Relaxed structures from a DFT study of Cr on Pb's site in PbTiO3 (P4mm)

They can include metastable forms and reference structures, such as a clean host or a free molecule. Learned potentials proposed many of the starting structures, and made any amorphous part.

A periodic cell (CrO36Pb11Ti12, charge +4), relaxed in r2SCAN:
60
Lattice="7.6846 -3.8423 4.4826 3.8423 7.6846 -4.4826 -3.8423 7.6846 4.4826" pbc="T T T"
Cr 3.783 7.731 -3.389
O 3.806 6.02 -2.875
Ti 5.866 5.74 -2.404
O 2 2.049 -0.585
O 1.812 5.703 -0.616
O 5.766 5.795 -0.646
O 1.867 9.668 -0.476
Pb 7.549 3.833 -0.003
Pb 3.822 3.906 0.037
Pb 3.75 11.453 0.041
Pb 0.009 3.972 0.053
Pb -0.043 7.703 0.114
Pb 7.59 7.759 0.102
Pb 3.853 7.696 0.195
O 1.693 0.057 1.576
O 7.681 2.024 1.638
O 5.719 3.864 1.634
O 9.757 3.906 1.648
O 5.791 0.034 1.678
O -0.048 1.758 1.686
O 3.795 1.892 1.686
O 7.701 5.723 1.719
O -0.003 5.766 1.688
O 5.746 7.683 1.669
O -0.029 9.635 1.685
O 3.809 9.621 1.683
O 1.862 11.588 1.696
O 1.821 3.867 1.759
O 3.766 5.773 1.751
O 1.878 7.684 1.781
Ti 5.741 1.918 2.089
Ti 9.489 1.875 2.108
Ti 1.98 2.038 2.143
Ti 5.731 5.755 2.139
Ti 1.867 9.637 2.12
Ti 5.765 9.693 2.138
Ti 1.879 5.813 2.188
Ti 9.49 5.87 2.255
O 1.964 1.881 3.893
O 5.783 1.929 3.853
O 5.774 5.797 3.895
O 5.655 9.569 3.881
O 1.91 9.701 3.892
O -1.825 5.73 3.962
O 1.875 5.816 4.036
Pb 3.943 7.819 4.402
Pb -0.173 7.853 4.395
Pb 7.632 7.706 4.501
Pb 3.975 3.75 4.578
Ti 1.96 5.825 5.933
O 3.834 5.817 6.132
O 5.788 7.747 6.139
O 5.813 -0.026 6.234
O 3.854 1.887 6.171
O 1.884 3.906 6.154
O 5.78 3.854 6.216
O 0.009 5.883 6.232
Ti 5.728 5.781 6.634
Ti 5.755 1.949 6.705
O 3.74 3.963 8.509

A periodic cell (CrO36Pb11Ti12, charge +2, atomic moments summing to 1.8 μB), relaxed in r2SCAN:
60
Lattice="7.6846 -3.8423 4.4826 3.8423 7.6846 -4.4826 -3.8423 7.6846 4.4826" pbc="T T T"
Cr 3.635 7.894 -3.644
O 3.751 6.07 -3.043
Ti 5.797 5.8 -2.458
O 5.643 5.899 -0.708
O 1.955 2.019 -0.573
O 1.941 5.707 -0.616
O 1.84 9.717 -0.493
Pb 3.869 3.842 0.035
Pb -0.018 11.564 0.029
Pb 7.626 3.781 0.056
Pb 0.045 3.891 0.092
Pb -0.005 7.69 0.102
Pb 3.855 7.685 0.081
Pb 7.617 7.739 0.09
Pb 3.856 11.575 0.074
O 1.64 0.072 1.418
O -0.054 1.814 1.749
O 3.851 1.813 1.696
O 7.7 1.993 1.677
O 1.885 3.814 1.706
O 5.734 3.824 1.662
O 9.677 3.915 1.717
O 0.013 5.762 1.654
O 3.829 5.755 1.67
O 7.676 5.75 1.692
O 1.919 7.707 1.703
O 5.742 7.691 1.671
O -0.002 9.608 1.684
O 3.831 9.685 1.665
O 1.799 11.612 1.696
O 5.862 -0.072 1.852
Ti 1.991 1.943 2.082
Ti 9.566 1.88 2.106
Ti 5.738 5.728 2.132
Ti 1.928 5.791 2.124
Ti 1.923 9.625 2.105
Ti 5.749 9.607 2.15
Ti 5.773 1.859 2.155
Ti 9.5 5.873 2.239
Ti -1.863 9.593 2.172
O 1.998 1.797 3.84
O 5.766 1.952 3.907
O -1.818 5.716 3.921
O 5.756 5.744 3.884
O 1.912 5.82 3.883
O 1.974 9.614 3.878
O 5.657 9.637 3.888
O 6.497 -2.622 3.982
Pb 3.924 3.799 4.536
Pb 3.837 7.648 4.535
Pb 0.109 7.605 4.555
O 1.935 3.862 6.092
O 3.893 5.751 6.099
O 5.797 -0.006 6.179
O 3.847 1.891 6.176
O 5.777 3.838 6.191
O 5.81 7.717 6.162
O 0.015 5.823 6.281
Ti 5.774 1.946 6.656
Ti 2.164 5.595 6.759

A periodic cell (CrO36Pb11Ti12, atomic moments summing to 3.4 μB), relaxed in r2SCAN:
60
Lattice="7.6846 -3.8423 4.4826 3.8423 7.6846 -4.4826 -3.8423 7.6846 4.4826" pbc="T T T"
Cr 3.842 7.684 -3.163
O 3.848 5.757 -2.819
Ti 5.825 5.72 -2.393
O 1.991 1.979 -0.571
O 1.89 5.734 -0.637
O 5.814 5.752 -0.635
O 1.9 9.64 -0.634
Pb -0.026 3.826 0.041
Pb 7.726 3.848 0.041
Pb 3.855 3.854 0.022
Pb -0.028 7.685 0.072
Pb 3.856 7.707 0.133
Pb 7.675 7.714 0.059
Pb -0.011 11.548 0.05
Pb 3.868 11.516 0.06
O 3.854 1.927 1.632
O 7.678 1.91 1.647
O 5.768 3.844 1.639
O 1.923 3.859 1.631
O 3.836 5.769 1.634
O 1.914 7.687 1.641
O 1.928 0.001 1.655
O 5.754 -0.006 1.66
O 0 1.927 1.651
O 9.599 3.846 1.659
O -0.01 5.761 1.651
O 7.675 5.766 1.654
O 5.758 7.691 1.655
O -0.002 9.606 1.656
O 3.844 9.595 1.662
O 1.925 11.517 1.665
Ti 5.763 1.922 2.091
Ti 9.558 1.869 2.09
Ti 1.973 1.977 2.069
Ti 1.902 5.767 2.091
Ti 5.752 5.753 2.098
Ti 9.558 5.819 2.091
Ti 1.912 9.603 2.112
Ti 5.778 9.618 2.178
O 1.96 1.959 3.826
O 1.917 5.76 3.849
O 5.704 -1.856 3.916
O 5.761 1.928 3.85
O -1.851 5.708 3.918
O 5.758 5.759 3.855
O 5.714 9.543 3.92
O 1.921 9.593 3.868
Pb 3.831 7.649 4.545
Pb -0.014 7.664 4.527
Pb 3.84 3.838 4.615
O 5.756 0.021 6.146
O 0.021 5.757 6.139
O 5.762 7.667 6.145
O 3.841 1.918 6.185
O 1.906 3.842 6.183
O 5.778 3.842 6.174
O 3.846 5.768 6.184
Ti 5.757 1.937 6.657
Ti 5.764 5.745 6.652
Ti 1.944 5.763 6.655

A periodic cell (CrO36Pb11Ti12, charge +3, atomic moments summing to 0.9 μB), relaxed in r2SCAN:
60
Lattice="7.6846 -3.8423 4.4826 3.8423 7.6846 -4.4826 -3.8423 7.6846 4.4826" pbc="T T T"
Cr 3.786 7.745 -3.449
O 3.81 5.976 -2.841
Ti 5.833 5.756 -2.378
O 1.995 2.058 -0.609
O 1.83 5.7 -0.581
O 5.766 5.801 -0.619
O 1.872 9.669 -0.467
Pb 7.603 3.83 0.037
Pb 3.728 11.465 0.046
Pb 0.021 3.924 0.077
Pb 3.826 3.886 0.056
Pb -0.038 7.71 0.111
Pb 7.605 7.744 0.109
Pb 3.848 7.693 0.181
O 1.737 0.053 1.591
O 7.687 2.015 1.643
O 5.731 3.864 1.641
O 5.787 0.027 1.693
O -0.044 1.793 1.713
O 3.797 1.903 1.689
O 9.728 3.899 1.692
O 7.702 5.732 1.716
O -0.002 5.761 1.678
O 5.749 7.683 1.659
O -0.028 9.636 1.683
O 3.808 9.619 1.673
O 1.866 11.586 1.698
O 1.829 3.864 1.758
O 3.772 5.771 1.751
O 1.876 7.681 1.769
Ti 5.745 1.915 2.093
Ti 9.525 1.902 2.141
Ti 5.744 5.762 2.14
Ti 1.868 9.639 2.121
Ti 5.758 9.692 2.117
Ti 1.957 2.013 2.161
Ti 1.884 5.81 2.178
Ti 9.513 5.847 2.263
O 1.963 1.874 3.913
O 5.777 1.935 3.856
O -1.834 5.725 3.934
O 5.774 5.794 3.894
O 5.646 9.568 3.859
O 1.92 9.7 3.89
O 1.868 5.818 4.028
Pb -0.231 7.843 4.42
Pb 3.948 7.833 4.42
Pb 7.64 7.764 4.526
Pb 3.968 3.76 4.565
Ti 1.943 5.828 5.924
O 1.883 3.903 6.134
O 3.83 5.811 6.11
O 5.778 7.752 6.134
O 5.802 -0.026 6.219
O 3.851 1.891 6.152
O 5.78 3.855 6.193
O 0.001 5.865 6.215
Ti 5.728 5.794 6.608
Ti 5.753 1.942 6.677
O 3.706 3.987 8.452

A periodic cell (CrO36Pb11Ti12, charge +1, atomic moments summing to 2.7 μB), relaxed in r2SCAN:
60
Lattice="7.6846 -3.8423 4.4826 3.8423 7.6846 -4.4826 -3.8423 7.6846 4.4826" pbc="T T T"
Cr 3.833 7.019 -4.013
O 3.84 5.602 -2.812
Ti 5.816 5.701 -2.337
O 1.901 1.922 -0.602
O 1.878 5.746 -0.571
O 5.828 5.74 -0.583
O 1.974 9.526 -0.635
Pb 7.739 3.852 0.05
Pb 0 11.371 0.047
Pb -0.069 3.838 0.092
Pb 3.798 3.832 0.08
Pb -0.02 7.661 0.094
Pb 3.865 7.691 0.104
Pb 7.718 7.655 0.05
Pb 3.883 11.425 0.052
O 1.588 -0.081 1.559
O 5.8 -0.005 1.591
O 3.775 1.792 1.642
O 5.706 3.805 1.629
O 9.908 3.761 1.556
O 7.733 5.602 1.646
O 7.714 1.976 1.653
O -0.035 2.065 1.654
O 1.944 3.842 1.666
O 3.856 5.768 1.679
O 1.921 7.674 1.674
O -0.002 9.578 1.682
O 3.896 9.582 1.736
O 1.957 11.496 1.659
O -0.067 5.753 1.784
O 5.862 7.697 1.756
Ti 1.825 1.885 2.04
Ti 5.732 1.913 2.058
Ti 9.651 5.74 2.08
Ti 1.89 5.754 2.119
Ti 5.774 5.752 2.08
Ti 1.931 9.574 2.145
Ti 5.873 9.665 2.124
Ti 9.547 1.865 2.158
O 5.735 -1.891 3.829
O 1.814 1.875 3.804
O 5.755 1.901 3.815
O 5.786 5.708 3.843
O 1.967 5.795 3.877
O -2.413 6.053 3.883
O 1.891 9.554 3.899
O 6.239 9.903 3.867
Pb 3.848 3.886 4.436
Pb 3.792 7.621 4.529
Pb -0.055 7.694 4.498
O 3.827 1.979 5.95
O 5.737 3.843 6.08
O 1.876 3.853 6.064
O 3.834 5.75 6.088
O -0.037 5.836 6.125
O 5.74 7.666 6.135
O 5.646 0.029 6.225
Ti 5.657 1.99 6.624
Ti 1.931 5.766 6.562
Ti 5.733 5.752 6.617

A periodic cell (CrO69Pb22Ti23, charge +2, atomic moments summing to 1.8 μB), relaxed in r2SCAN:
115
Lattice="-11.5269 3.8423 0 0 -11.5269 4.4826 -3.8423 7.6846 8.9651" pbc="T T T"
Cr -11.746 4.061 0.824
O -11.625 2.233 1.427
O -9.919 3.936 1.422
O -3.839 -1.832 1.711
O -5.819 0.028 1.664
O -9.726 0.054 1.664
O -1.828 0.07 1.742
O -3.839 1.898 1.709
O -7.755 2.052 1.666
Ti -9.644 1.948 1.971
Ti -1.966 -1.976 2.107
Ti -9.639 -1.928 2.091
Ti -5.8 -1.902 2.127
Ti -5.8 1.935 2.107
Ti -2.023 2.024 2.253
O -9.728 2.037 3.721
O -5.724 -5.804 3.894
O -9.612 -5.685 3.879
O -1.863 -5.749 3.935
O -9.662 -1.975 3.853
O -5.809 -1.909 3.884
O -1.869 -1.943 3.861
O -5.798 1.93 3.861
O -9.577 5.709 3.857
O -1.987 1.988 4.002
Pb -7.695 -7.673 4.462
Pb -7.675 -3.812 4.539
Pb -3.894 -7.618 4.58
Pb -11.466 -3.779 4.56
Pb -3.82 -3.825 4.583
Pb -11.51 0.037 4.577
Pb -7.695 0.02 4.58
Pb -3.855 0.005 4.61
Pb -11.498 3.839 4.617
Pb -7.701 3.851 4.586
Pb -3.858 3.858 4.635
O -5.731 -7.685 6.098
O -3.829 -5.774 6.14
O -5.792 -3.868 6.141
O -7.707 -1.937 6.13
O -5.793 -0.01 6.141
O -1.892 -7.696 6.175
O -11.59 -5.857 6.225
O -7.712 -5.856 6.153
O -9.65 -3.852 6.179
O -1.914 -3.835 6.168
O -11.505 -1.919 6.17
O -3.849 -1.934 6.161
O -9.607 0.014 6.181
O -11.511 1.935 6.192
O -7.701 1.918 6.166
O -3.869 1.916 6.202
O -13.461 3.841 6.189
O -9.597 3.841 6.207
O -5.777 3.833 6.226
O -11.517 5.772 6.219
O -7.679 5.776 6.163
O -13.446 7.692 6.201
Ti -5.762 -5.773 6.594
Ti -9.559 -5.717 6.59
Ti -1.892 -5.741 6.606
Ti -9.591 -1.886 6.649
Ti -5.773 -1.936 6.597
Ti -1.91 -1.911 6.635
Ti -5.787 1.901 6.644
Ti -13.456 5.767 6.625
Ti -9.594 5.765 6.648
Ti -9.594 1.924 6.684
Ti -5.763 5.739 6.66
O -5.768 -5.784 8.346
O -5.786 -1.925 8.348
O -13.438 -1.905 8.363
O -9.557 -1.895 8.407
O -13.436 1.92 8.389
O -9.57 1.927 8.443
O -5.788 1.884 8.407
O -13.472 5.782 8.392
O -9.558 5.805 8.415
O -5.855 5.779 8.402
O -13.4 9.573 8.424
Pb -3.775 -3.913 9.029
Pb -3.873 3.812 8.973
Pb -7.732 7.639 9.046
Pb -11.555 7.684 9.011
Pb -11.522 -3.811 9.133
Pb -7.66 -3.843 9.096
Pb -11.493 -0.034 9.106
Pb -3.842 -0.045 9.053
Pb -11.539 3.828 9.073
Pb -7.682 3.796 9.066
Pb -7.585 -0.112 9.202
O -5.736 -3.871 10.575
O -3.82 -1.958 10.569
O -3.854 1.904 10.603
O -13.461 3.837 10.618
O -11.559 5.791 10.643
O -3.838 -5.769 10.687
O -9.595 -3.846 10.679
O -11.504 -1.924 10.682
O -13.421 -0.008 10.668
O -9.565 -0.016 10.702
O -11.5 1.928 10.68
O -7.631 1.928 10.696
O -9.584 3.861 10.673
O -5.688 3.861 10.667
O -7.593 -1.988 10.86
O -5.7 -0.096 10.878
Ti -5.726 1.849 11.145
Ti -13.418 1.909 11.102
Ti -9.569 1.917 11.095
Ti -5.562 -2.125 11.248
Ti -13.447 -1.911 11.16
Ti -9.549 -1.936 11.155
O -9.64 -1.927 12.912
O -5.059 -2.623 12.952

A periodic cell (CrO69Pb22Ti23, atomic moments summing to 3.4 μB), relaxed in r2SCAN:
115
Lattice="-11.5269 3.8423 0 0 -11.5269 4.4826 -3.8423 7.6846 8.9651" pbc="T T T"
Cr -11.522 3.847 1.281
O -3.85 -1.922 1.678
O -9.6 -0.011 1.686
O -5.751 0.006 1.686
O -1.918 0.007 1.677
O -11.521 1.924 1.676
O -7.668 1.923 1.683
O -3.844 1.93 1.683
O -9.599 3.848 1.68
Ti -1.963 -1.967 2.114
Ti -9.609 -1.934 2.143
Ti -5.771 -1.91 2.133
Ti -9.553 1.879 2.121
Ti -5.755 1.93 2.139
Ti -1.957 1.979 2.124
O -5.763 -5.759 3.906
O -1.912 -5.767 3.898
O -9.551 -5.713 3.948
O -9.604 -1.923 3.901
O -5.758 -1.912 3.892
O -1.941 -1.941 3.869
O -9.576 1.903 3.876
O -5.757 1.926 3.898
O -1.936 1.952 3.879
O -9.574 5.788 3.88
Pb -7.712 -7.679 4.562
Pb -3.856 -7.663 4.567
Pb -11.523 -3.868 4.561
Pb -7.665 -3.823 4.574
Pb -3.842 -3.832 4.587
Pb -11.519 0.001 4.582
Pb -7.671 0.005 4.599
Pb -3.838 0.009 4.589
Pb -11.517 3.853 4.638
Pb -7.661 3.855 4.606
Pb -3.837 3.867 4.618
O -5.761 -7.678 6.173
O -1.914 -7.664 6.166
O -11.519 -5.757 6.163
O -7.663 -5.754 6.173
O -3.829 -5.753 6.166
O -9.599 -3.822 6.171
O -5.753 -3.834 6.17
O -1.913 -3.83 6.158
O -11.518 -1.912 6.164
O -7.679 -1.909 6.178
O -3.834 -1.914 6.162
O -9.601 0.012 6.167
O -5.752 0.007 6.17
O -11.521 1.928 6.16
O -7.678 1.925 6.182
O -3.834 1.925 6.178
O -13.44 3.849 6.163
O -9.599 3.846 6.165
O -5.758 3.847 6.188
O -11.52 5.766 6.169
O -7.674 5.763 6.188
O -13.441 7.691 6.192
Ti -5.738 -5.759 6.625
Ti -9.549 -5.709 6.608
Ti -1.907 -5.741 6.618
Ti -9.603 -1.902 6.627
Ti -5.755 -1.916 6.625
Ti -1.921 -1.917 6.62
Ti -9.599 1.922 6.627
Ti -5.755 1.924 6.634
Ti -13.446 5.773 6.635
Ti -9.591 5.771 6.628
Ti -5.747 5.771 6.687
O -5.745 -5.756 8.383
O -13.443 -1.906 8.375
O -9.604 -1.915 8.385
O -5.748 -1.926 8.382
O -13.449 1.916 8.376
O -9.608 1.921 8.385
O -5.758 1.919 8.392
O -5.805 5.716 8.432
O -13.442 5.763 8.391
O -9.596 5.763 8.386
O -13.39 9.56 8.432
Pb -3.839 3.872 9.046
Pb -7.638 7.692 9.041
Pb -11.531 -3.823 9.09
Pb -7.659 -3.837 9.098
Pb -3.837 -3.843 9.123
Pb -11.536 -0.001 9.097
Pb -7.673 -0.014 9.092
Pb -3.84 -0.013 9.09
Pb -11.537 3.829 9.091
Pb -7.696 3.825 9.056
Pb -11.503 7.674 9.052
O -5.76 3.828 10.648
O -3.835 -5.77 10.698
O -9.601 -3.84 10.661
O -5.767 -3.845 10.694
O -11.526 -1.921 10.668
O -7.676 -1.919 10.67
O -3.835 -1.915 10.692
O -13.432 0 10.694
O -9.602 0.002 10.662
O -5.757 -0.01 10.666
O -11.528 1.922 10.669
O -7.682 1.916 10.661
O -3.838 1.922 10.653
O -13.446 3.833 10.668
O -9.605 3.842 10.657
O -11.528 5.763 10.654
Ti -9.6 -1.917 11.114
Ti -9.606 1.925 11.113
Ti -5.757 1.906 11.106
Ti -13.448 -1.91 11.17
Ti -5.745 -1.931 11.164
Ti -13.451 1.911 11.169
O -9.599 -1.918 12.871
O -5.806 -1.873 12.909

A periodic cell (CrO69Pb22Ti23, charge +1, atomic moments summing to 2.7 μB), relaxed in r2SCAN:
115
Lattice="-11.5269 3.8423 0 0 -11.5269 4.4826 -3.8423 7.6846 8.9651" pbc="T T T"
Cr -11.525 3.203 0.489
O -1.595 -0.069 1.589
O -9.93 3.771 1.583
O -3.816 -1.819 1.693
O -9.573 0.004 1.696
O -5.831 0.008 1.661
O -11.527 1.786 1.691
O -3.793 1.782 1.678
O -7.711 2.015 1.686
Ti -9.605 -1.932 2.15
Ti -5.772 -1.911 2.128
Ti -5.736 1.92 2.118
Ti -1.855 1.9 2.097
Ti -1.975 -1.961 2.182
Ti -9.546 1.887 2.186
O -9.626 -5.786 3.895
O -5.788 -5.801 3.897
O -1.949 -5.766 3.893
O -9.586 -1.926 3.902
O -5.778 -1.91 3.881
O -1.945 -1.927 3.931
O -9.566 1.938 3.935
O -5.75 1.936 3.874
O -1.889 1.886 3.861
O -9.619 5.701 3.851
Pb -7.723 -7.667 4.537
Pb -3.822 -7.691 4.567
Pb -11.527 -3.893 4.557
Pb -3.86 -3.861 4.61
Pb -7.705 -3.848 4.582
Pb -11.522 -0.022 4.619
Pb -7.675 0.002 4.61
Pb -3.851 0.015 4.609
Pb -3.834 3.83 4.567
Pb -11.515 3.88 4.596
Pb -7.649 3.889 4.647
O -5.699 -7.719 6.131
O -7.726 -5.915 6.135
O -1.977 -7.7 6.156
O -3.854 -5.747 6.172
O -11.524 -5.626 6.185
O -9.544 -3.86 6.16
O -5.825 -3.868 6.171
O -1.908 -3.852 6.163
O -11.523 -1.955 6.156
O -7.689 -1.905 6.163
O -3.857 -1.947 6.174
O -9.605 -0.002 6.189
O -5.761 0.009 6.178
O -11.517 1.924 6.178
O -7.669 1.944 6.19
O -3.843 1.919 6.178
O -13.456 3.85 6.177
O -9.598 3.864 6.203
O -11.536 5.779 6.192
O -13.499 7.721 6.249
O -5.715 3.887 6.26
O -7.645 5.791 6.299
Ti -9.662 -5.794 6.571
Ti -5.782 -5.795 6.596
Ti -1.92 -5.784 6.608
Ti -9.61 -1.943 6.623
Ti -5.781 -1.921 6.611
Ti -1.915 -1.917 6.599
Ti -9.604 1.924 6.623
Ti -5.761 1.937 6.647
Ti -13.45 5.774 6.645
Ti -5.665 5.846 6.633
Ti -9.592 5.771 6.666
O -5.802 -5.802 8.351
O -13.423 -1.94 8.365
O -9.629 -1.949 8.384
O -5.784 -1.918 8.369
O -13.442 1.927 8.358
O -9.585 1.945 8.387
O -5.764 1.916 8.407
O -13.452 5.753 8.405
O -9.652 5.799 8.424
O -5.295 6.078 8.378
O -13.915 9.916 8.373
Pb -3.846 -3.796 8.959
Pb -3.84 3.726 9.04
Pb -7.619 7.724 9.024
Pb -11.556 -3.83 9.112
Pb -7.702 -3.848 9.068
Pb -11.535 -0.013 9.069
Pb -7.69 -0.039 9.074
Pb -3.849 -0.021 9.067
Pb -11.551 3.816 9.068
Pb -7.743 3.772 9.082
Pb -11.484 7.631 9.072
O -3.844 -5.726 10.467
O -5.757 -3.833 10.562
O -3.846 -1.919 10.613
O -13.458 0.014 10.569
O -7.698 1.911 10.632
O -5.801 3.846 10.646
O -11.528 5.748 10.636
O -9.624 -3.848 10.656
O -7.692 -1.942 10.653
O -9.614 -0.014 10.662
O -5.768 -0.007 10.657
O -11.531 1.922 10.655
O -3.846 1.93 10.669
O -13.458 3.837 10.662
O -9.566 3.849 10.651
O -11.579 -1.909 10.773
Ti -9.619 -1.932 11.125
Ti -5.751 -1.931 11.101
Ti -13.539 -1.842 11.111
Ti -13.475 1.917 11.111
Ti -9.622 1.902 11.105
Ti -5.777 1.908 11.105
O -9.564 -1.958 12.881
O -5.757 -1.95 12.851

A periodic cell (CrO69Pb22Ti23, charge +3, atomic moments summing to 0.9 μB), relaxed in r2SCAN:
115
Lattice="-11.5269 3.8423 0 0 -11.5269 4.4826 -3.8423 7.6846 8.9651" pbc="T T T"
Cr -11.554 3.867 0.995
O -5.763 0.012 1.625
O -11.539 2.096 1.603
O -9.773 3.851 1.583
O -3.832 -1.843 1.681
O -9.663 0.012 1.693
O -1.767 0.028 1.654
O -3.784 1.866 1.673
O -7.685 1.979 1.682
Ti -1.98 -1.983 2.119
Ti -9.61 -1.934 2.105
Ti -5.789 -1.904 2.138
Ti -9.542 1.863 2.091
Ti -5.748 1.914 2.102
Ti -1.977 1.983 2.227
O -9.601 1.921 3.844
O -9.577 5.76 3.846
O -5.747 -5.806 3.904
O -1.874 -5.805 3.853
O -9.5 -5.654 3.873
O -9.65 -2.008 3.871
O -5.774 -1.901 3.898
O -1.935 -1.942 3.872
O -5.756 1.897 3.858
O -1.943 1.937 3.977
Pb -7.716 -7.685 4.475
Pb -3.888 -7.646 4.527
Pb -11.455 -3.781 4.492
Pb -7.665 -3.838 4.524
Pb -3.828 -3.838 4.572
Pb -11.52 0.006 4.55
Pb -7.663 0.005 4.59
Pb -3.856 -0.006 4.603
Pb -11.514 3.831 4.634
Pb -7.651 3.816 4.572
Pb -3.86 3.846 4.607
O -5.708 -7.711 6.094
O -1.856 -7.742 6.141
O -11.547 -5.917 6.133
O -3.812 -5.805 6.096
O -9.646 -3.864 6.145
O -1.916 -3.857 6.139
O -11.509 -1.943 6.095
O -7.681 5.752 6.115
O -7.685 -5.835 6.159
O -5.759 -3.848 6.179
O -7.669 -1.955 6.185
O -3.866 -1.942 6.188
O -9.597 -0.01 6.157
O -5.772 -0.038 6.199
O -11.518 1.911 6.151
O -7.678 1.901 6.162
O -3.849 1.904 6.189
O -13.447 3.828 6.169
O -9.595 3.832 6.172
O -5.765 3.833 6.162
O -11.507 5.753 6.179
O -13.434 7.685 6.181
Ti -5.737 -5.791 6.576
Ti -1.891 -5.774 6.557
Ti -9.545 -5.717 6.575
Ti -9.599 -1.903 6.609
Ti -5.762 -1.939 6.621
Ti -1.912 -1.931 6.61
Ti -9.6 1.917 6.607
Ti -5.76 1.929 6.634
Ti -13.436 5.773 6.589
Ti -9.589 5.757 6.609
Ti -5.753 5.782 6.629
O -5.732 -5.814 8.327
O -13.435 -1.929 8.316
O -9.619 -1.914 8.363
O -13.419 1.909 8.364
O -9.581 1.908 8.373
O -5.766 1.959 8.394
O -5.888 5.678 8.368
O -13.457 5.771 8.361
O -9.524 5.816 8.376
O -13.339 9.52 8.427
O -5.761 -1.931 8.474
Pb -7.768 -3.974 9
Pb -3.698 -3.987 9.037
Pb -7.801 0.109 9.014
Pb -3.694 0.104 8.955
Pb -7.678 3.85 9.024
Pb -3.859 3.875 8.983
Pb -7.741 7.624 8.991
Pb -11.52 7.676 8.992
Pb -11.54 -3.804 9.081
Pb -11.528 -0.006 9.074
Pb -11.506 3.821 9.066
Ti -5.734 -1.939 10.37
O -9.587 -3.857 10.618
O -5.776 -3.842 10.591
O -11.511 -1.935 10.65
O -7.654 -1.924 10.639
O -3.843 -1.916 10.592
O -9.592 0.009 10.645
O -5.757 -0.034 10.645
O -11.51 1.937 10.638
O -7.673 1.93 10.647
O -3.832 1.908 10.584
O -13.44 3.845 10.588
O -3.825 -5.792 10.665
O -13.408 -0.015 10.655
O -9.59 3.867 10.676
O -5.71 3.858 10.656
O -11.535 5.788 10.655
Ti -9.571 -1.929 11.069
Ti -13.455 1.912 11.099
Ti -9.602 1.937 11.102
Ti -5.744 1.872 11.057
Ti -13.432 -1.926 11.168
O -9.586 -1.94 12.831
O -3.946 -3.743 12.893

A periodic cell (CrO36Pb11Ti12, charge +1, atomic moments summing to 2.6 μB), relaxed in r2SCAN:
60
Lattice="7.6846 -3.8423 4.4826 3.8423 7.6846 -4.4826 -3.8423 7.6846 4.4826" pbc="T T T"
Cr 3.856 7.704 -3.408
O 3.854 5.813 -2.888
Ti 5.815 5.716 -2.352
O 5.783 5.727 -0.593
O 1.942 5.763 -0.598
O 1.958 9.661 -0.605
O 1.957 1.938 -0.528
Pb -0.021 3.869 0.049
Pb 3.843 3.886 0.072
Pb 7.667 3.863 0.059
Pb -0.019 7.715 0.097
Pb 7.682 7.746 0.087
Pb 3.871 11.538 0.098
Pb -0.015 11.559 0.057
Pb 3.861 7.731 0.153
O 0.003 1.912 1.576
O 1.73 0.026 1.743
O 5.799 0.036 1.686
O 3.825 1.884 1.706
O 7.716 2.003 1.707
O 1.902 3.881 1.686
O 5.737 3.855 1.662
O 9.807 3.867 1.706
O 7.711 5.713 1.701
O -0.005 5.798 1.687
O 3.84 5.788 1.684
O 1.923 7.715 1.679
O 5.79 7.703 1.696
O 0.007 9.623 1.696
O 3.852 9.621 1.701
O 1.922 11.544 1.7
Ti 5.766 1.947 2.131
Ti 9.581 1.868 2.133
Ti 1.962 2.027 2.118
Ti 1.909 5.806 2.128
Ti 5.751 5.78 2.132
Ti 9.575 5.867 2.126
Ti 1.917 9.618 2.149
Ti 5.783 9.648 2.196
O 5.746 -1.854 3.943
O 5.759 1.948 3.886
O 1.905 1.998 3.873
O -1.892 5.804 3.943
O 1.907 5.827 3.889
O 5.762 5.783 3.888
O 1.925 9.619 3.912
O 5.766 9.605 3.942
Pb 0.038 7.689 4.543
Pb 3.84 3.877 4.622
Pb 3.846 7.668 4.571
O 5.767 0.045 6.184
O 3.845 1.954 6.185
O 1.89 3.885 6.208
O 5.777 3.872 6.181
O 3.856 5.794 6.207
O -0.008 5.86 6.2
O 5.786 7.693 6.192
Ti 5.761 1.983 6.679
Ti 1.954 5.792 6.677
Ti 5.768 5.758 6.692

A periodic cell (CrO36Pb11Ti12, charge +1, atomic moments summing to 2.7 μB), relaxed in r2SCAN:
60
Lattice="7.6846 -3.8423 4.4826 3.8423 7.6846 -4.4826 -3.8423 7.6846 4.4826" pbc="T T T"
Cr 3.967 7.908 -3.631
O 3.868 5.899 -3.033
Ti 5.732 5.728 -2.388
O 2.002 5.881 -0.684
O 5.65 5.709 -0.628
O 1.863 9.597 -0.629
O 1.457 1.407 -0.495
Pb 7.702 3.84 0.014
Pb 3.868 3.93 0.067
Pb -0.039 7.703 0.083
Pb 3.8 7.723 0.108
Pb 7.664 7.723 0.063
Pb -0.083 11.484 0.097
Pb 3.814 11.517 0.113
O 9.837 3.915 1.519
O 5.793 0.021 1.649
O 5.712 3.854 1.613
O 7.688 5.712 1.637
O -0.024 5.783 1.647
O 3.81 1.894 1.67
O 0.005 1.961 1.668
O 7.726 2.027 1.661
O 1.902 3.871 1.65
O 3.812 5.773 1.654
O 1.904 7.699 1.693
O 5.764 7.687 1.655
O 3.812 9.624 1.704
O 1.846 11.522 1.698
O 1.774 0.048 1.763
O -0.073 9.558 1.847
Ti 5.768 1.936 2.065
Ti 9.62 1.901 2.051
Ti 1.88 5.789 2.132
Ti 5.745 5.775 2.091
Ti 9.552 5.813 2.098
Ti 1.975 2.032 2.162
Ti 1.867 9.596 2.186
Ti 5.75 9.615 2.163
O 5.762 1.912 3.825
O 5.777 5.786 3.843
O 5.784 -1.821 3.892
O 1.955 2.026 3.916
O -1.857 5.773 3.911
O 1.866 5.777 3.889
O 5.709 9.529 3.912
O 1.948 9.621 3.941
Pb 7.624 0.04 4.519
Pb 3.861 7.664 4.548
Pb 3.799 3.832 4.571
Pb -0.022 7.65 4.558
O 5.758 0.021 6.137
O 5.731 3.829 6.107
O 3.834 5.776 6.121
O 3.827 1.921 6.168
O 1.887 3.867 6.203
O -0.042 5.823 6.196
O 5.78 7.675 6.291
Ti 1.918 5.783 6.631
Ti 5.734 1.93 6.654
Ti 5.635 5.618 6.749
